Computed properties of In3Ga3Al2As8 (P3m1)

In3Ga3Al2As8 was modelled from In3Ga3Al2N8 (P3m1; itself made from GaN by substitution) by replacing N by As.

Method
The geometry is from PBE (VASP, 520 eV cutoff) under symmetry constraints. Values from the machine-learned potential PET-OMat-S follow a separate relaxation.

Computing times, on virtual CPUs of a shared server
Method | k-points | One run
PBE (VASP) | 7×7×1 | 5.8 min on 1 CPU
PET-OMat-S | n/a | under 1 s on 1 CPU
One run is the wall time to compute the 16-atom cell from scratch, at fixed geometry with those k-points, plus any analysis of its bands, orbitals and charges, which differs between methods.

Structure
Trigonal, P3m1 (No. 156), with a = 4.167 Å, c = 27.526 Å
As 1b (1/3, 2/3, 0.2106), 1c (2/3, 1/3, 0.0909), 1b (1/3, 2/3, 0.4788), 1c (2/3, 1/3, 0.3443), 1b (1/3, 2/3, 0.7181), 1c (2/3, 1/3, 0.5976), 1b (1/3, 2/3, 0.9707), 1c (2/3, 1/3, 0.8363)
Al 1c (2/3, 1/3, 0.5069), 1c (2/3, 1/3, 0.7462)
Ga 1b (1/3, 2/3, 0.1200), 1b (1/3, 2/3, 0.6271), 1c (2/3, 1/3, 0.9997)
In 1c (2/3, 1/3, 0.2477), 1b (1/3, 2/3, 0.3816), 1b (1/3, 2/3, 0.8734)

Al has 4 As at 2.48 to 2.53 Å; In has 4 As at 2.61 to 2.68 Å; Ga has 4 As at 2.50 to 2.54 Å.

Properties
Method | Formation energy (eV/atom) | Volume per atom (Å³) | Bulk modulus (GPa)
PBE | −0.305 | 25.87 | n/a
PET-OMat-S | −0.302 | 25.88 | 55

It has no band gap in PBE.

Stability
At 0 K, PET-OMat-S finds no imaginary vibration in a supercell of 64 atoms.